Relaxed structures from a DFT study of interstitial Si in GeSe2 (I-42d)

They can include metastable forms and reference structures, such as a clean host or a free molecule. Learned potentials proposed many of the starting structures, and made any amorphous part.

A periodic cell (Ge32Se64Si, charge -2), relaxed in r2SCAN+rVV10:
97
Lattice="0 -11.5864 -9.6418 -11.5864 0 -9.6418 11.5864 0 -9.6418" pbc="T T T"
Ge 0.039 -8.633 -26.389
Se -1.373 -10.096 -25.213
Ge 2.886 -8.658 -23.978
Ge -2.723 -8.813 -23.686
Se -4.376 -10.522 -23.222
Se 1.438 -10.085 -22.72
Ge 2.883 -11.582 -21.63
Ge -8.564 -11.54 -21.609
Se -1.528 -8.816 -21.416
Se -4.311 -7.216 -20.542
Se 1.483 -7.19 -20.491
Se -7.005 -10.207 -20.41
Se 4.341 -10.145 -20.424
Se -1.474 -4.332 -20.39
Si -2.056 -10.632 -20.285
Ge -0.096 -11.572 -19.29
Ge -0.017 -5.821 -19.276
Ge -11.515 -11.5 -19.22
Ge 5.821 -11.548 -19.223
Ge 5.859 -5.796 -19.174
Se -3.661 -10.371 -18.639
Se -4.412 -4.358 -18.206
Se 1.403 -10.153 -18.109
Se 1.462 -4.367 -18.114
Se -1.369 -1.399 -18.059
Se 7.237 -10.149 -17.958
Se -10.101 -10.039 -18.02
Se -1.442 -7.277 -18.04
Se 4.404 -7.259 -18.022
Se -7.273 -7.111 -17.931
Ge -5.797 -8.939 -17.107
Ge 0.053 -2.903 -16.902
Ge 0.007 -8.72 -16.848
Ge 5.811 -8.7 -16.727
Se -1.407 -4.449 -15.858
Se 4.218 -10.156 -15.72
Se -4.421 -7.345 -15.737
Se -7.293 -4.351 -15.665
Se -4.338 -1.599 -15.748
Se 1.495 -1.446 -15.7
Se -7.355 -10.076 -15.556
Se -1.407 -10.13 -15.586
Se 1.432 -7.267 -15.634
Se 4.377 -4.292 -15.645
Se -10.123 -7.178 -15.547
Se 7.268 -7.429 -15.415
Ge -2.872 -3.082 -14.618
Ge -2.937 -8.643 -14.511
Ge 2.897 -8.693 -14.432
Ge 2.909 -2.873 -14.444
Ge -8.656 -2.847 -14.436
Se 9.94 -6.564 -13.831
Se -4.304 -4.496 -13.364
Se -1.436 -1.666 -13.409
Se 4.323 -7.211 -13.261
Se 1.434 -4.333 -13.297
Se -7.204 -1.404 -13.263
Se -4.314 -10.116 -13.236
Se -1.441 -7.284 -13.245
Se -7.231 -7.175 -13.182
Se -10.077 -4.249 -13.155
Se 4.323 -1.452 -13.189
Se 1.522 -10.1 -13.106
Se 7.218 -4.066 -13.104
Ge -3.082 -0.416 -12.271
Ge 2.851 -5.784 -12.061
Ge 8.645 -5.662 -12.082
Ge -2.857 -11.502 -11.997
Ge -2.854 -5.833 -12.042
Ge -8.627 -5.714 -11.964
Se -4.527 -1.898 -11.13
Se 4.33 -4.36 -10.908
Se -1.406 -10.081 -10.77
Se -4.301 -7.226 -10.776
Se 1.392 -7.2 -10.843
Se -1.47 -4.345 -10.815
Se -10.042 -1.362 -10.751
Se 1.398 -1.426 -10.82
Se 7.286 -1.368 -10.795
Se -7.148 -4.312 -10.73
Ge -5.443 -0.181 -9.817
Ge 5.711 -5.867 -9.681
Ge -0.01 -5.758 -9.583
Se 1.478 -4.336 -8.413
Se -1.402 -1.483 -8.356
Se 4.351 -1.441 -8.45
Se -1.412 -7.193 -8.324
Se -4.276 -4.396 -8.277
Se -6.963 -1.254 -8.335
Ge 5.751 -2.978 -7.303
Ge -5.699 -2.873 -7.153
Ge 0.095 -2.829 -7.196
Se -4.288 -1.396 -5.96
Se 1.538 -1.374 -6.014
Se -1.348 -4.23 -5.949
Ge -2.827 -2.8 -4.733
Se -1.382 -1.359 -3.529

A periodic cell (Ge32Se64Si, charge -2), relaxed in r2SCAN+rVV10:
97
Lattice="0 -11.5864 -9.6418 -11.5864 0 -9.6418 11.5864 0 -9.6418" pbc="T T T"
Ge -0.023 -8.733 -26.473
Se -1.499 -10.154 -25.289
Ge 2.904 -8.74 -24.068
Ge -2.832 -8.638 -24.044
Se -1.273 -7.15 -23.087
Se 1.451 -10.183 -22.891
Se -4.176 -10.082 -22.73
Ge 8.598 -11.563 -21.675
Ge -2.743 -11.585 -21.572
Se -1.027 -3.97 -20.861
Se 4.379 -10.116 -20.617
Se -5.065 -7.676 -20.589
Se 1.469 -7.201 -20.451
Se -7.287 -10.165 -20.413
Se -1.301 -10.174 -20.348
Si -3.371 -6.346 -19.93
Ge -0.066 -5.643 -19.502
Ge -5.777 -11.564 -19.237
Ge 5.702 -11.522 -19.237
Ge 5.802 -5.849 -19.24
Se -1.68 -7.191 -18.675
Se -4.293 -4.688 -18.679
Se -10.191 -10.16 -18.08
Se 7.216 -10.064 -18.11
Se -4.372 -10.152 -17.958
Se 4.355 -7.26 -17.998
Se -1.521 -1.439 -18.043
Se 1.298 -4.492 -17.94
Se 1.682 -10.436 -17.832
Se -7.425 -7.198 -17.735
Ge 0.115 -8.694 -17.073
Ge -0.111 -2.927 -16.856
Ge 5.759 -2.903 -16.88
Ge -5.821 -8.675 -16.792
Ge 5.8 -8.712 -16.786
Se -4.295 -7.268 -15.655
Se -1.686 -4.258 -15.71
Se 4.304 -4.344 -15.682
Se -7.087 -4.161 -15.738
Se 1.377 -1.488 -15.692
Se -7.214 -10.175 -15.595
Se -1.315 -10.159 -15.603
Se 1.558 -7.357 -15.621
Se -10.13 -7.314 -15.646
Se 7.221 -7.252 -15.566
Se 4.452 -10.156 -15.482
Se -4.441 -1.199 -15.293
Ge -2.795 -8.745 -14.513
Ge -8.566 -2.933 -14.461
Ge 2.826 -2.921 -14.484
Ge 2.929 -8.712 -14.37
Ge -2.98 -2.747 -14.384
Se -7.21 -7.277 -13.285
Se -1.442 -7.218 -13.273
Se -10.016 -4.399 -13.3
Se 1.315 -4.338 -13.342
Se 7.299 -4.309 -13.339
Se 4.308 -1.511 -13.295
Se 1.472 -10.164 -13.173
Se -4.338 -10.055 -13.245
Se 4.276 -7.151 -13.196
Se -4.341 -4.319 -13.202
Se -1.385 -1.522 -13.119
Se -7.236 -1.45 -13.149
Ge 9.049 -5.493 -12.267
Ge -8.632 -5.839 -12.053
Ge -2.892 -5.794 -12.058
Ge 2.721 -5.774 -12.085
Ge 2.918 -0.033 -12.054
Ge -8.719 -0.051 -11.969
Se 1.5 -1.502 -10.885
Se -1.483 -10.159 -10.839
Se -4.321 -7.247 -10.83
Se 1.357 -7.245 -10.83
Se -7.221 -4.402 -10.806
Se -1.472 -4.368 -10.781
Se 4.136 -4.366 -10.825
Se -10.2 -1.484 -10.791
Se -4.297 -1.392 -10.786
Se 7.169 -1.403 -10.796
Ge 5.419 -5.985 -9.684
Ge -0.03 -5.795 -9.568
Ge 11.52 -0.023 -9.62
Ge 0.208 -0.036 -9.537
Se -7.248 -1.466 -8.472
Se -1.327 -1.493 -8.453
Se -1.459 -7.249 -8.351
Se -4.37 -4.37 -8.395
Se 1.464 -4.401 -8.356
Se 4.298 -1.195 -8.25
Ge 6.049 -2.679 -7.34
Ge 0.067 -2.89 -7.169
Se -4.384 -1.391 -6.124
Se -1.469 -4.277 -6.024
Se 1.464 -1.48 -5.887
Ge -2.942 -2.802 -4.901
Se -1.534 -1.375 -3.644

A periodic cell (Ge32Se64Si, charge -3, atomic moments summing to 0.6 μB), relaxed in r2SCAN+rVV10:
97
Lattice="0 -11.5864 -9.6418 -11.5864 0 -9.6418 11.5864 0 -9.6418" pbc="T T T"
Se -1.518 -10.114 -25.387
Se -4.494 -10.14 -23.091
Se 1.267 -9.829 -23.04
Se -1.516 -7.222 -23.029
Ge -3.07 -11.577 -21.843
Ge 2.567 -10.401 -21.15
Se 4.746 -9.512 -21.02
Se -1.545 -10.161 -20.76
Se 1.422 -7.071 -20.55
Se -7.288 -10.162 -20.462
Se -4.281 -7.338 -20.538
Se -1.465 -4.391 -20.519
Ge 5.644 -11.283 -19.683
Ge -5.812 -11.567 -19.254
Ge 5.673 -5.726 -19.302
Ge 0.039 -0.068 -19.268
Ge -5.64 -5.915 -19.209
Ge -0.101 -5.827 -19.206
Se 1.495 -10.034 -19.033
Se -7.169 -7.362 -18.106
Se 4.238 -7.155 -18.069
Se 1.385 -4.327 -18.098
Se -1.45 -1.462 -18.052
Se 7.026 -10.268 -18.045
Se -10.15 -10.201 -18.023
Se -4.333 -10.2 -17.995
Se -1.384 -7.296 -17.947
Se -4.29 -4.548 -17.92
Ge 5.658 -8.681 -16.936
Ge 0.203 -8.877 -16.839
Ge -5.771 -8.734 -16.792
Ge -0.034 -2.933 -16.832
Ge 5.766 -2.888 -16.83
Se -10.135 -7.161 -15.91
Se 4.117 -10.089 -15.829
Se 7.163 -7.255 -15.772
Se -4.289 -1.586 -15.765
Se 4.294 -4.395 -15.747
Se -1.571 -10.04 -15.572
Se -4.436 -7.228 -15.55
Se -7.176 -4.364 -15.599
Se -1.403 -4.409 -15.597
Se 1.42 -1.525 -15.571
Se -7.277 -10.085 -15.546
Se 1.311 -7.164 -15.435
Ge -8.765 -8.519 -14.556
Ge 8.602 -8.682 -14.545
Ge 2.822 -8.628 -14.46
Ge -2.946 -2.954 -14.505
Ge 8.716 -2.956 -14.479
Ge -2.916 -8.624 -14.373
Ge 2.857 -3.041 -14.45
Se -7.379 -7.014 -13.362
Se -10.23 -4.157 -13.362
Se 1.451 -10.165 -13.262
Se -7.258 -1.455 -13.346
Se -1.579 -1.433 -13.317
Se -4.274 -10.159 -13.185
Se 4.414 -7.368 -13.237
Se 1.511 -4.52 -13.205
Se -4.371 -4.369 -13.228
Se 7.228 -4.333 -13.222
Se -1.501 -7.18 -13.129
Se 4.28 -1.698 -13.142
Ge 8.672 -5.82 -12.076
Ge -8.821 -5.572 -12.131
Ge 3.01 -5.93 -12.005
Ge -2.93 -5.731 -11.947
Si 2.909 -1.092 -11.417
Se 0.853 -1.963 -11.149
Se 1.43 -7.321 -10.923
Se -7.271 -4.236 -10.905
Se -10.1 -1.476 -10.86
Se -4.451 -1.424 -10.905
Se 7.183 -1.322 -10.889
Se -1.408 -10.203 -10.813
Se -4.427 -7.177 -10.802
Se 4.467 -4.511 -10.806
Se -1.457 -4.335 -10.72
Ge -0.14 -0.094 -9.925
Ge 0.107 -5.814 -9.65
Se 3.967 -1.254 -9.407
Se -1.434 -7.281 -8.567
Se -4.422 -4.307 -8.466
Se 1.619 -4.573 -8.406
Se -7.248 -1.407 -8.365
Se -1.54 -0.937 -8.278
Ge -0.025 -2.842 -7.542
Ge 5.663 -2.84 -7.493
Ge -0.037 -8.688 -7.295
Se 1.5 -1.435 -6.256
Se -1.468 -4.282 -6.141
Se -4.411 -1.481 -5.918
Ge 2.894 -2.869 -5.017
Se -1.402 -1.515 -3.652
Ge 2.917 -0.032 -2.465
Ge -2.807 -0.05 -2.44

A periodic cell (Ge32Se64Si, charge -3, atomic moments summing to 0.6 μB), relaxed in r2SCAN+rVV10:
97
Lattice="0 -11.5864 -9.6418 -11.5864 0 -9.6418 11.5864 0 -9.6418" pbc="T T T"
Se -1.496 -10.136 -25.324
Se -4.383 -10.145 -22.986
Se 1.478 -10.052 -22.899
Se -1.478 -7.233 -22.918
Ge -2.931 -11.533 -21.716
Ge -2.909 -5.804 -21.68
Ge 8.621 -11.571 -21.63
Se 4.452 -10.159 -20.576
Se -7.317 -10.145 -20.491
Se -1.547 -10.143 -20.483
Se 1.503 -7.246 -20.511
Se -1.412 -4.38 -20.516
Se -4.323 -7.241 -20.441
Ge 0.054 -5.812 -19.314
Ge 5.747 -11.532 -19.205
Ge -5.778 -5.796 -19.241
Se 1.394 -10.244 -18.202
Se -10.168 -10.169 -18.096
Se -4.348 -10.2 -18.118
Se -7.185 -7.298 -18.066
Se -1.377 -7.24 -18.088
Se 4.365 -7.179 -18.11
Se -4.294 -4.349 -18.096
Se 1.498 -4.334 -18.14
Se -1.392 -1.479 -18.099
Se 7.239 -10.095 -18.027
Ge 0.064 -8.78 -16.96
Ge -5.751 -8.754 -16.873
Ge 11.547 -8.723 -16.901
Ge 5.79 -8.625 -16.884
Ge 0.078 -2.901 -16.891
Ge -5.611 -2.86 -16.762
Se -10.145 -7.26 -15.804
Se -4.012 -1.401 -15.77
Se -7.23 -10.148 -15.67
Se -1.458 -10.149 -15.732
Se 4.335 -10.079 -15.708
Se -4.304 -7.292 -15.679
Se 1.443 -7.253 -15.746
Se 7.245 -7.196 -15.673
Se -1.345 -4.351 -15.664
Se 4.324 -4.33 -15.715
Se 1.484 -1.47 -15.652
Se -6.508 -4.085 -14.968
Ge -8.722 -8.693 -14.507
Ge -2.84 -8.718 -14.469
Ge 8.662 -8.676 -14.479
Ge 2.894 -8.639 -14.495
Ge -2.738 -2.88 -14.431
Ge 2.968 -2.866 -14.408
Ge 8.548 -2.9 -14.367
Se -7.428 -1.435 -13.469
Se 1.503 -4.432 -13.369
Se -7.239 -7.245 -13.348
Se 4.355 -7.229 -13.269
Se -10.112 -4.384 -13.335
Se -4.34 -10.095 -13.245
Se 1.43 -9.997 -13.237
Se -1.38 -7.323 -13.241
Se -4.155 -4.39 -13.24
Se -1.389 -1.393 -13.179
Se 4.255 -1.38 -13.179
Se 7.154 -4.334 -13.105
Ge 2.88 -11.563 -12.182
Ge -8.68 -5.805 -12.145
Ge -2.779 -5.868 -12.004
Ge 2.913 -5.796 -12.044
Ge 2.64 -0.075 -11.755
Se -7.214 -4.349 -10.961
Se -10.155 -1.427 -10.971
Se -4.447 -1.432 -10.998
Se -4.367 -7.249 -10.888
Se -1.39 -4.403 -10.855
Se -1.451 -10.158 -10.832
Se 1.483 -7.215 -10.809
Se 4.352 -4.364 -10.815
Se 7.251 -1.405 -10.705
Se 1.402 -2.407 -10.288
Ge -0.049 -0.276 -9.764
Ge -5.776 -5.755 -9.702
Ge -11.561 -0.039 -9.69
Ge -5.83 -0.006 -9.714
Ge 0.063 -5.768 -9.543
Si 1.092 -3.833 -8.596
Se -1.459 -7.284 -8.491
Se -4.335 -4.293 -8.506
Se -7.246 -1.458 -8.48
Se 4.409 -1.506 -8.321
Se -1.743 -1.209 -8.294
Se 2.86 -4.361 -7.381
Ge -5.808 -2.901 -7.26
Ge -0.341 -2.663 -7.117
Se -1.622 -4.305 -5.953
Se -4.459 -1.456 -5.956
Se 1.126 -1.388 -5.764
Ge 2.788 -3.049 -5.215
Se -1.567 -1.437 -3.573

A periodic cell (Ge16Se32Si, charge -1, atomic moments summing to 0.6 μB), relaxed in r2SCAN+rVV10:
49
Lattice="-11.5864 0 0 0 -11.5864 0 -5.7932 -5.7932 9.6418" pbc="T T T"
Ge -11.537 -11.551 0.165
Se -2.637 -7.128 0.478
Se -9.628 -4.021 0.996
Se -7.325 -1.409 1.112
Se -4.383 -10.084 1.151
Se -4.446 -4.391 1.166
Se -10.131 -10.007 1.309
Se -7.294 -7.197 1.325
Se -1.254 -1.542 1.379
Si -12.446 -6.5 1.64
Ge -5.893 -2.873 2.319
Ge -5.813 -8.681 2.425
Ge -11.272 -3.052 2.36
Ge -11.466 -8.489 2.607
Se -12.641 -4.836 3.297
Se -4.493 -13.011 3.527
Se -12.947 -10.043 3.616
Se -7.155 -10.162 3.684
Se -4.381 -7.258 3.693
Se -7.216 -4.316 3.661
Se -10.142 -13.138 3.813
Se -9.922 -7.298 3.941
Ge -3.045 -2.991 4.605
Ge -14.47 -8.697 4.818
Ge -8.572 -14.482 4.988
Ge -8.502 -8.792 5.08
Se -13.084 -13.169 5.8
Se -4.287 -10.224 5.926
Se -4.457 -4.32 6.039
Se -13.109 -7.218 6.074
Se -7.089 -7.184 6.138
Se -10.022 -4.382 6.137
Se -7.139 -13.125 6.261
Se -9.823 -10.27 6.331
Ge -14.388 -11.669 7.082
Ge -14.545 -5.697 7.22
Ge -8.614 -5.847 7.354
Ge -8.474 -11.79 7.767
Se -10.681 -13.017 7.968
Se -13.08 -10.146 8.347
Se -6.869 -10.039 8.294
Se -13.002 -15.892 8.364
Se -15.793 -13.015 8.43
Se -10.126 -7.26 8.509
Se -15.886 -7.136 8.522
Se -7.243 -15.965 8.624
Ge -11.612 -17.354 9.621
Ge -11.694 -11.642 9.575
Ge -16.934 -11.292 9.585

A periodic cell (Ge16Se32Si, charge +1, atomic moments summing to 0.6 μB), relaxed in r2SCAN+rVV10:
49
Lattice="-11.5864 0 0 0 -11.5864 0 -5.7932 -5.7932 9.6418" pbc="T T T"
Ge -5.824 -11.581 0.087
Ge -5.824 -5.808 0.113
Se -1.363 -7.163 0.987
Se -10.014 -4.316 1.062
Se -10.267 -10.206 1.231
Se -7.272 -1.468 1.247
Se -1.445 -1.517 1.167
Se -4.373 -10.11 1.26
Se -4.362 -4.356 1.261
Se -7.217 -7.166 1.453
Ge -11.729 -8.686 2.334
Ge -11.562 -3.022 2.3
Ge -5.797 -8.706 2.531
Ge -5.816 -2.899 2.451
Se -10.15 -13.148 3.537
Se -13.235 -10.08 3.545
Se -10.243 -7.243 3.474
Se -13.036 -4.444 3.497
Se -4.308 -13.067 3.591
Se -7.302 -10.136 3.665
Se -7.168 -4.356 3.745
Se -4.45 -7.223 3.814
Ge -8.848 -8.676 4.741
Ge -14.4 -2.943 4.725
Ge -14.465 -8.571 4.909
Ge -8.77 -2.99 4.851
Se -10.447 -10.135 5.722
Se -12.909 -13.047 5.833
Se -7.422 -7.195 5.915
Se -10.272 -4.397 6.027
Se -4.268 -4.331 5.977
Se -4.327 -10.471 6.109
Se -12.977 -7.239 6.134
Se -7.321 -12.744 6.202
Ge -9.098 -11.424 7.16
Ge -8.813 -5.813 7.24
Ge -14.314 -11.894 7.332
Ge -14.446 -5.732 7.26
Si -6.16 -11.075 7.505
Se -7.284 -15.966 8.361
Se -13.045 -10.232 8.449
Se -7.813 -9.8 8.359
Se -15.909 -7.218 8.384
Se -13.007 -15.915 8.503
Se -10.247 -13.023 8.454
Se -10.174 -7.241 8.546
Se -15.392 -13.486 8.704
Ge -16.916 -11.897 9.557
Ge -5.853 -5.835 9.57

A periodic cell (Ge16Se32Si, charge +1, atomic moments summing to 0.6 μB), relaxed in r2SCAN+rVV10:
49
Lattice="-11.5864 0 0 0 -11.5864 0 -5.7932 -5.7932 9.6418" pbc="T T T"
Ge -11.558 -5.691 0.038
Se -7.233 -7.225 1.046
Se -10.176 -10.152 1.069
Se -4.374 -10.128 1.1
Se -1.427 -7.21 1.137
Se -4.29 -4.545 1.13
Se -7.194 -1.613 1.138
Se -10.056 -4.311 1.285
Se -1.373 -1.444 1.29
Ge -11.605 -8.722 2.307
Ge -5.776 -8.636 2.285
Ge -5.662 -3.063 2.333
Ge -11.513 -2.886 2.472
Se -4.268 -13.089 3.449
Se -7.261 -10.089 3.415
Se -10.123 -7.259 3.419
Se -13.022 -10.139 3.571
Se -4.361 -7.228 3.556
Se -12.991 -4.334 3.622
Si -7.883 -13.208 3.84
Se -7.358 -3.918 3.777
Se -10.238 -13.074 4.088
Ge -8.677 -8.651 4.665
Ge -2.912 -8.693 4.742
Ge -2.91 -2.91 4.8
Se -6.92 -12.56 5.917
Se -4.38 -10.169 5.868
Se -7.251 -7.259 5.918
Se -13.063 -7.231 5.943
Se -10.483 -4.992 5.918
Se -13.086 -13.046 6.029
Se -10.074 -10.048 5.97
Se -4.376 -4.346 5.982
Ge -9.272 -14.555 6.112
Ge -14.53 -11.531 7.16
Ge -8.505 -11.342 7.173
Ge -8.793 -6.033 7.246
Ge -14.521 -5.819 7.172
Se -7.346 -16.042 8.34
Se -9.941 -12.959 8.287
Se -12.983 -10.093 8.268
Se -15.964 -7.29 8.343
Se -13.112 -15.988 8.453
Se -15.919 -12.936 8.47
Se -7.204 -9.957 8.576
Se -10.113 -7.414 8.654
Ge -11.605 -11.602 9.457
Ge -11.607 -5.822 9.593
Ge -5.813 -5.835 9.553

A periodic cell (Ge16Se32Si, charge +3, atomic moments summing to 0.6 μB), relaxed in r2SCAN+rVV10:
49
Lattice="-11.5864 0 0 0 -11.5864 0 -5.7932 -5.7932 9.6418" pbc="T T T"
Ge -5.823 -11.631 0.116
Ge -11.545 -5.744 0.118
Si -2.895 -2.903 0.225
Se -4.338 -10.191 1.222
Se -10.046 -10.038 1.187
Se -7.341 -7.342 1.179
Se -1.45 -7.186 1.218
Se -10.099 -4.245 1.195
Se -7.269 -1.545 1.192
Se -4.441 -4.481 1.276
Se -1.35 -1.315 1.274
Ge -5.832 -8.735 2.389
Ge -11.55 -8.636 2.392
Ge -11.549 -2.939 2.516
Ge -5.824 -2.85 2.518
Se -13.004 -10.109 3.539
Se -4.364 -7.272 3.536
Se -4.311 -13.023 3.626
Se -7.25 -10.175 3.621
Se -10.121 -7.204 3.617
Se -13.053 -4.356 3.629
Se -10.134 -13.037 3.67
Se -7.219 -4.344 3.674
Ge -2.897 -8.693 4.749
Ge -8.692 -8.693 4.769
Ge -14.472 -14.481 4.864
Ge -8.683 -14.485 4.875
Se -4.356 -10.137 5.937
Se -13.031 -7.252 5.942
Se -10.235 -10.076 5.959
Se -7.154 -7.318 5.973
Se -13.037 -13.033 6.057
Se -7.286 -12.967 6.072
Se -10.09 -4.423 6.06
Se -4.325 -4.332 6.061
Ge -14.514 -11.554 7.169
Ge -8.879 -11.573 7.151
Ge -14.45 -5.825 7.174
Ge -8.508 -5.81 7.153
Se -12.883 -16.046 8.351
Se -7.24 -15.906 8.45
Se -16.071 -12.921 8.357
Se -13.068 -10.144 8.411
Se -7.32 -10.032 8.396
Se -10.068 -7.356 8.397
Se -15.892 -7.228 8.425
Se -10.13 -13.053 8.468
Ge -17.221 -17.243 9.564
Ge -11.75 -11.714 9.563

A periodic cell (Ge32Se64Si, charge +3, atomic moments summing to 0.6 μB), relaxed in r2SCAN+rVV10:
97
Lattice="0 -11.5864 -9.6418 -11.5864 0 -9.6418 11.5864 0 -9.6418" pbc="T T T"
Se -1.355 -10.076 -25.225
Ge 2.89 -8.687 -24.045
Se -4.327 -10.127 -22.924
Se -1.514 -7.132 -22.877
Se 1.46 -10.109 -22.799
Ge -2.904 -11.572 -21.688
Ge 2.887 -5.768 -21.665
Se 4.513 -10.241 -20.536
Se -7.242 -10.137 -20.516
Se -1.447 -10.14 -20.494
Se -4.345 -7.272 -20.46
Se 1.268 -7.135 -20.54
Se -1.556 -4.24 -20.496
Ge -5.797 -11.584 -19.313
Ge -0.009 -11.582 -19.281
Ge 5.794 -5.795 -19.28
Ge 0.001 -5.758 -19.135
Si -2.903 -2.894 -19.014
Se -4.373 -10.114 -18.109
Se 1.429 -10.097 -18.116
Se 4.355 -7.277 -18.113
Se 1.459 -4.223 -18.116
Se 7.263 -10.179 -18.024
Se -10.051 -10.063 -18.031
Se -7.341 -7.31 -18.028
Se -1.484 -7.194 -18.023
Se -4.467 -4.499 -18.005
Se -1.34 -1.288 -18.003
Ge -0.005 -8.691 -16.869
Ge 5.787 -8.685 -16.866
Ge -5.836 -8.752 -16.85
Ge -5.846 -2.876 -16.753
Ge 0.042 -2.914 -16.755
Se -1.488 -10.139 -15.723
Se 4.348 -10.136 -15.685
Se 1.429 -7.239 -15.683
Se 7.266 -7.237 -15.716
Se -1.502 -4.334 -15.695
Se 4.314 -4.322 -15.72
Se -4.304 -1.455 -15.691
Se -7.263 -10.159 -15.592
Se -4.452 -7.3 -15.581
Se -10.135 -7.216 -15.587
Se -7.249 -4.382 -15.627
Se 1.442 -1.408 -15.625
Ge -2.905 -8.718 -14.466
Ge 2.89 -8.687 -14.509
Ge 8.686 -8.659 -14.465
Ge 2.911 -2.896 -14.461
Ge -2.902 -2.896 -14.398
Se 1.466 -10.152 -13.313
Se -1.479 -7.247 -13.287
Se 4.312 -7.218 -13.317
Se -10.143 -4.363 -13.272
Se -4.353 -4.36 -13.256
Se 1.423 -4.294 -13.27
Se 7.147 -4.251 -13.322
Se -7.23 -1.491 -13.271
Se -1.453 -1.427 -13.259
Se 4.339 -1.424 -13.276
Se -4.293 -10.243 -13.236
Se -7.264 -7.263 -13.161
Ge 2.943 -11.565 -12.124
Ge 2.836 -5.809 -12.124
Ge 8.479 -5.776 -12.138
Ge -2.902 -5.807 -12.047
Ge 2.897 -0.021 -12.023
Se -4.362 -7.238 -10.856
Se 1.433 -7.24 -10.88
Se -1.465 -4.352 -10.858
Se 4.31 -4.39 -10.897
Se 7.338 -1.547 -10.856
Se -10.122 -1.396 -10.9
Se -4.344 -1.44 -10.861
Se -1.467 -10.101 -10.814
Se -7.279 -4.343 -10.792
Se 1.474 -1.446 -10.796
Ge 0.168 -11.427 -9.721
Ge 5.609 -5.945 -9.722
Ge -0.008 -5.794 -9.672
Ge 5.782 -0.032 -9.491
Se -1.434 -7.26 -8.464
Se 1.439 -4.373 -8.452
Se -4.354 -4.333 -8.458
Se 4.323 -1.561 -8.465
Se -1.449 -1.455 -8.456
Se -7.244 -1.415 -8.448
Ge -5.806 -2.885 -7.274
Ge 0.003 -2.906 -7.274
Ge 0.031 -8.625 -7.208
Se -1.448 -4.352 -6.071
Se 1.465 -1.467 -6.074
Se -4.357 -1.44 -6.067
Ge -2.901 -2.896 -4.915
Ge 2.871 -2.894 -4.818
Se -1.366 -1.535 -3.684
Ge -2.697 -0.011 -2.498

A periodic cell (Ge16Se32Si, charge +4), relaxed in HSE06:
49
Lattice="-11.5864 0 0 0 -11.5864 0 -5.7932 -5.7932 9.6418" pbc="T T T"
Ge -5.822 -11.571 0.123
Ge -11.533 -5.805 0.133
Se -4.319 -10.152 1.209
Se -1.465 -7.217 1.211
Se -7.149 -7.12 1.245
Se -10.159 -4.259 1.207
Se -7.197 -1.534 1.191
Se -10.246 -10.267 1.269
Se -4.255 -4.311 1.296
Se -1.535 -1.504 1.301
Ge -11.616 -8.684 2.412
Ge -5.767 -8.683 2.395
Ge -11.61 -3.053 2.587
Ge -5.754 -2.745 2.577
Se -7.256 -10.143 3.496
Se -10.128 -7.23 3.52
Se -10.204 -13.077 3.649
Se -13.031 -10.115 3.622
Se -4.339 -7.262 3.609
Se -7.162 -4.3 3.64
Se -4.263 -12.973 3.736
Se -13.097 -4.419 3.745
Ge -8.683 -8.686 4.672
Ge -8.678 -14.478 4.815
Ge -2.907 -8.695 4.819
Ge -14.475 -14.485 4.953
Se -10.196 -10.061 5.891
Se -7.179 -7.312 5.898
Se -7.284 -12.962 6.004
Se -4.334 -10.155 6.012
Se -13.079 -7.26 6.041
Se -10.088 -4.413 5.979
Se -13.033 -13.042 6.123
Se -4.346 -4.326 6.124
Ge -8.84 -11.548 7.061
Ge -8.537 -5.82 7.057
Ge -14.487 -11.559 7.236
Ge -14.49 -5.815 7.247
Se -7.272 -10.05 8.342
Se -10.092 -7.332 8.337
Se -12.904 -16.019 8.372
Se -7.327 -15.957 8.437
Se -16.045 -12.953 8.383
Se -10.043 -13.003 8.44
Se -13.015 -10.108 8.417
Se -15.949 -7.262 8.44
Ge -11.598 -11.621 9.496
Ge -5.792 -5.756 9.511
Si -8.686 -8.698 9.639

A periodic cell (Ge16Se32Si, charge +3, net moment 1 μB), relaxed in HSE06:
49
Lattice="-11.5864 0 0 0 -11.5864 0 -5.7932 -5.7932 9.6418" pbc="T T T"
Ge -11.57 -5.724 0.116
Ge -5.798 -0.066 0.103
Si -2.893 -2.905 0.252
Se -4.344 -10.198 1.22
Se -10.066 -10.035 1.189
Se -7.318 -7.349 1.177
Se -1.442 -7.179 1.231
Se -10.125 -4.228 1.184
Se -7.245 -1.555 1.178
Se -4.461 -4.486 1.276
Se -1.333 -1.313 1.277
Ge -5.828 -8.75 2.389
Ge -11.55 -8.629 2.4
Ge -11.559 -2.936 2.522
Ge -5.813 -2.85 2.515
Se -12.999 -10.095 3.54
Se -4.37 -7.286 3.529
Se -4.287 -13.032 3.597
Se -7.256 -10.176 3.613
Se -10.115 -7.204 3.617
Se -13.082 -4.344 3.606
Se -10.146 -13.049 3.69
Se -7.205 -4.327 3.692
Ge -2.9 -8.693 4.738
Ge -8.685 -8.691 4.757
Ge -14.476 -14.478 4.866
Ge -8.686 -14.488 4.881
Se -4.346 -10.138 5.924
Se -13.048 -7.253 5.932
Se -10.215 -10.058 5.967
Se -7.158 -7.332 5.977
Se -13.055 -13.031 6.063
Se -7.308 -12.966 6.079
Se -10.07 -4.435 6.066
Se -4.312 -4.331 6.07
Ge -14.529 -11.554 7.168
Ge -8.88 -11.562 7.156
Ge -14.44 -5.824 7.175
Ge -8.496 -5.821 7.153
Se -12.853 -16.071 8.337
Se -16.103 -12.894 8.348
Se -13.077 -10.162 8.411
Se -7.342 -10.034 8.414
Se -10.037 -7.352 8.41
Se -15.89 -7.209 8.426
Se -7.247 -15.918 8.456
Se -10.126 -13.04 8.471
Ge -17.225 -17.239 9.561
Ge -11.75 -11.716 9.555
